Relaxed structures: HfZr2TiN4

One point defect at a time was put into HfZr2TiN4: Ti vacancy; Zr-on-Ti antisite; B interstitial. The perfect cell has 32 atoms. Its lattice was held, and the atoms relaxed.

HfZr2TiN4 (R3m), relaxed in r2SCAN (VASP):
{"group": "R3m", "cell": {"a": 3.179, "c": 31.051}, "sites": [["Hf", "3a", 0, 0, 0.7471], ["N", "3a", 0, 0, 0.1211], ["N", "3a", 0, 0, 0.3733], ["N", "3a", 0, 0, 0.6293], ["N", "3a", 0, 0, 0.8766], ["Ti", "3a", 0, 0, 0.9997], ["Zr", "3a", 0, 0, 0.2531], ["Zr", "3a", 0, 0, 0.4997]]}

A neutral Ti vacancy in HfZr2TiN4 (R3m), 32-atom cell, relaxed in r2SCAN (VASP):
{"group": "R3m", "cell": {"a": 6.358, "c": 31.051}, "sites": [["Hf", "3a", 0, 0, 0.2504], ["Hf", "9b", 0.1695, 0.339, 0.5887], ["N", "3a", 0, 0, 0.1226], ["N", "3a", 0, 0, 0.3705], ["N", "3a", 0, 0, 0.627], ["N", "3a", 0, 0, 0.8797], ["N", "9b", 0.0074, 0.5037, 0.1229], ["N", "9b", 0.0176, 0.5088, 0.3725], ["N", "9b", 0.1695, 0.3391, 0.2122], ["N", "9b", 0.1743, 0.3487, 0.9582], ["Ti", "9b", 0.1693, 0.3386, 0.3339], ["Zr", "3a", 0, 0, 0.4999], ["Zr", "3a", 0, 0, 0.7508], ["Zr", "9b", 0.0003, 0.5002, 0.5], ["Zr", "9b", 0.0054, 0.5027, 0.7445]]}

A neutral Zr-on-Ti antisite in HfZr2TiN4 (R3m), 32-atom cell, relaxed in r2SCAN (VASP):
{"group": "R3m", "cell": {"a": 6.358, "c": 31.051}, "sites": [["Hf", "3a", 0, 0, 0.2525], ["Hf", "9b", 0.0025, 0.5012, 0.2519], ["N", "3a", 0, 0, 0.1238], ["N", "3a", 0, 0, 0.3709], ["N", "3a", 0, 0, 0.6264], ["N", "3a", 0, 0, 0.8785], ["N", "9b", 0.0071, 0.5036, 0.372], ["N", "9b", 0.1667, 0.3335, 0.2116], ["N", "9b", 0.1669, 0.3339, 0.4573], ["N", "9b", 0.1695, 0.339, 0.9589], ["Ti", "9b", 0.0002, 0.5001, 0.0003], ["Zr", "3a", 0, 0, 0.5002], ["Zr", "3a", 0, 0, 0.7474], ["Zr", "3a", 0, 0, 0.9999], ["Zr", "9b", 0.1667, 0.3335, 0.8336], ["Zr", "9b", 0.1679, 0.3358, 0.0813]]}

A neutral Zr-on-Ti antisite in HfZr2TiN4 (R3m), 32-atom cell, relaxed in PBEsol (Quantum ESPRESSO):
{"group": "R3m", "cell": {"a": 6.314, "c": 30.819}, "sites": [["Hf", "3a", 0, 0, 0.2523], ["Hf", "9b", 0.0021, 0.5011, 0.252], ["N", "3a", 0, 0, 0.1238], ["N", "3a", 0, 0, 0.3708], ["N", "3a", 0, 0, 0.6272], ["N", "3a", 0, 0, 0.8779], ["N", "9b", 0.0081, 0.504, 0.3719], ["N", "9b", 0.1667, 0.3333, 0.4573], ["N", "9b", 0.1669, 0.3337, 0.211], ["N", "9b", 0.1701, 0.3401, 0.9596], ["Ti", "9b", 0.0001, 0.5, 0.0002], ["Zr", "3a", 0, 0, 0.5001], ["Zr", "3a", 0, 0, 0.7476], ["Zr", "3a", 0, 0, 0.9999], ["Zr", "9b", 0.1667, 0.3334, 0.8335], ["Zr", "9b", 0.1678, 0.3355, 0.0812]]}

A neutral B interstitial in HfZr2TiN4 (R3m), 32-atom cell, relaxed in r2SCAN (VASP):
33
Lattice="6.358 0 0 -3.179 -5.5062 0 -3.179 1.8354 -10.3502" pbc="T T T"
Ti -1.608 -0.928 -10.336
B -5.169 -2.984 -9.902
N 0.126 -2.061 -9.233
N -1.722 1.139 -9.233
N -3.149 -1.818 -9.105
N 1.533 0.885 -9.059
Hf -1.582 -2.738 -7.852
Hf -3.162 -0.001 -7.852
Hf -0.028 -0.016 -7.878
Hf -4.692 -2.709 -7.681
N -3.163 -3.708 -6.564
N -0.003 -3.672 -6.58
N -1.596 -0.921 -6.587
N 1.565 -0.885 -6.564
Zr -3.176 -1.833 -5.184
Zr -0.051 -1.844 -5.184
Zr 1.562 0.902 -5.204
Zr 4.735 0.878 -5.184
N -1.625 -2.816 -3.854
N 1.539 -2.782 -3.856
N 3.107 0 -3.854
N -0.023 -0.013 -3.841
Zr 4.688 -0.964 -2.606
Zr -0.046 -3.697 -2.505
Zr 3.121 -3.682 -2.52
Zr 1.55 -0.963 -2.52
N 1.5 -4.611 -1.248
N -0.065 -1.901 -1.248
N 3.132 -1.863 -1.184
N -1.706 -4.656 -1.007
Ti 5.911 -0.258 -0.16
Ti 4.757 -2.634 -0.013
Ti 3.276 -0.069 -0.013

A neutral B interstitial in HfZr2TiN4 (R3m), 32-atom cell, relaxed in PBEsol (Quantum ESPRESSO):
33
Lattice="6.3144 0 0 -3.1572 -5.4685 0 -3.1572 1.8228 -10.2729" pbc="T T T"
B -5.11 -2.95 -9.824
N 0.121 -2.041 -9.176
N -1.707 1.125 -9.176
N -3.136 -1.81 -9.06
N 1.517 0.876 -9.016
Hf -1.575 -2.729 -7.795
Hf -3.151 0.001 -7.795
Hf -0.028 -0.016 -7.809
Hf -4.665 -2.693 -7.614
N -3.14 -3.686 -6.495
N -0.007 -3.65 -6.512
N -1.592 -0.919 -6.524
N 1.552 -0.877 -6.495
Zr 1.55 0.895 -5.157
Zr -3.161 -1.825 -5.145
Zr -0.047 -1.832 -5.144
Zr 4.704 0.876 -5.144
N -1.617 -2.787 -3.827
N 1.53 -2.762 -3.825
N -0.026 -0.015 -3.814
N 3.092 -0.007 -3.827
Zr 4.661 -0.954 -2.574
Zr -0.047 -3.673 -2.494
Zr 3.1 -3.659 -2.5
Zr 1.539 -0.954 -2.5
N 1.491 -4.578 -1.234
N -0.062 -1.888 -1.234
N 3.111 -1.85 -1.17
N -1.685 -4.619 -1.006
Ti 5.887 -0.247 -0.157
Ti 1.54 -2.757 -0.017
Ti 4.728 -2.61 -0.019
Ti 3.261 -0.069 -0.019
